Relaxed structures: Si

Films of Si with (110) faces were cut to different thicknesses. Hydrogen caps every broken bond. The in-plane lattice was held at the bulk's, and all atoms relaxed.

The (110) surface of Si (Fd-3m), 3.9 Å film, hydrogen-capped, relaxed in PBE (GPAW):
8
Lattice="3.8717 0 0 0 5.4753 0 0 0 17.3339" pbc="T T F"
H 1.936 1.877 6.494
H 0 4.968 6.494
Si 1.936 2.752 7.719
Si 0 4.092 7.719
Si 0 0.015 9.615
Si 1.936 1.354 9.615
H 1.936 2.23 10.84
H 0 4.614 10.84

The (110) surface of Si (Fd-3m), 7.7 Å film, hydrogen-capped, relaxed in PBE (GPAW):
12
Lattice="3.8717 0 0 0 5.4753 0 0 0 21.2008" pbc="T T F"
H 1.936 1.878 6.491
H 0 4.966 6.491
Si 1.936 2.751 7.72
Si 0 4.094 7.72
Si 0 0.001 9.636
Si 1.936 1.368 9.636
Si 1.936 2.739 11.565
Si 0 4.105 11.565
Si 0 0.013 13.481
Si 1.936 1.356 13.481
H 1.936 2.228 14.71
H 0 4.616 14.71

The (110) surface of Si (Fd-3m), 11.6 Å film, hydrogen-capped, relaxed in PBE (GPAW):
16
Lattice="3.8717 0 0 0 5.4753 0 0 0 25.0676" pbc="T T F"
H 1.936 1.879 6.488
H 0 4.965 6.488
Si 1.936 2.751 7.718
Si 0 4.094 7.718
Si 0 0.001 9.635
Si 1.936 1.368 9.635
Si 1.936 2.738 11.567
Si 0 4.106 11.567
Si 0 0 13.501
Si 1.936 1.369 13.501
Si 1.936 2.739 15.433
Si 0 4.105 15.433
Si 0 0.013 17.349
Si 1.936 1.356 17.349
H 1.936 2.227 18.579
H 0 4.617 18.579

The (110) surface of Si (Fd-3m), 15.5 Å film, hydrogen-capped, relaxed in PBE (GPAW):
20
Lattice="3.8717 0 0 0 5.4753 0 0 0 28.9344" pbc="T T F"
H 1.936 1.879 6.486
H 0 4.965 6.486
Si 1.936 2.751 7.716
Si 0 4.094 7.716
Si 0 0.001 9.633
Si 1.936 1.368 9.633
Si 1.936 2.738 11.565
Si 0 4.106 11.565
Si 0 0 13.5
Si 1.936 1.369 13.5
Si 1.936 2.738 15.435
Si 0 4.106 15.435
Si 0 0 17.369
Si 1.936 1.369 17.369
Si 1.936 2.739 19.302
Si 0 4.105 19.302
Si 0 0.013 21.218
Si 1.936 1.356 21.218
H 1.936 2.227 22.448
H 0 4.617 22.448
